Relaxed structures: Ti4Si3Ge

In Ti4Si3Ge, one Ge atom in 4 was replaced by Ga or Sb. All runs used one cell of 32 atoms, in which the atoms and the lattice relaxed.

Ti4Si3Ge (Fmmm), relaxed in PBE (VASP):
{"group": "Fmmm", "cell": {"a": 7.331, "b": 7.631, "c": 8.566}, "sites": [["Ge", "4a", 0, 0, 0], ["Si", "4b", 0, 0, 0.5], ["Si", "8d", 0.25, 0, 0.25], ["Ti", "8c", 0, 0.25, 0.25], ["Ti", "8e", 0.25, 0.25, 0]]}

Ga substituting for Ge in Ti4Si3Ge (Fmmm), 1 in 4, relaxed in PBE (VASP):
{"group": "Immm", "cell": {"a": 7.651, "b": 8.492, "c": 14.734}, "sites": [["Ga", "2d", 0, 0.5, 0], ["Ge", "2b", 0, 0.5, 0.5], ["Ge", "4i", 0, 0, 0.2486], ["Si", "2a", 0, 0, 0], ["Si", "2c", 0, 0, 0.5], ["Si", "4j", 0, 0.5, 0.2497], ["Si", "8l", 0, 0.2521, 0.3747], ["Si", "8l", 0, 0.2583, 0.1244], ["Ti", "8k", 0.25, 0.25, 0.25], ["Ti", "8m", 0.2457, 0, 0.3737], ["Ti", "8m", 0.2477, 0, 0.1247], ["Ti", "8n", 0.2496, 0.2481, 0.5]]}

Sb substituting for Ge in Ti4Si3Ge (Fmmm), 1 in 4, relaxed in PBE (VASP):
{"group": "Immm", "cell": {"a": 7.593, "b": 8.869, "c": 14.595}, "sites": [["Ge", "2b", 0, 0.5, 0.5], ["Ge", "4i", 0, 0, 0.2455], ["Sb", "2d", 0, 0.5, 0], ["Si", "2a", 0, 0, 0], ["Si", "2c", 0, 0, 0.5], ["Si", "4j", 0, 0.5, 0.2476], ["Si", "8l", 0, 0.2364, 0.1251], ["Si", "8l", 0, 0.2546, 0.374], ["Ti", "8k", 0.25, 0.25, 0.25], ["Ti", "8m", 0.2381, 0, 0.3717], ["Ti", "8m", 0.2456, 0.5, 0.3753], ["Ti", "8n", 0.247, 0.2524, 0.5]]}
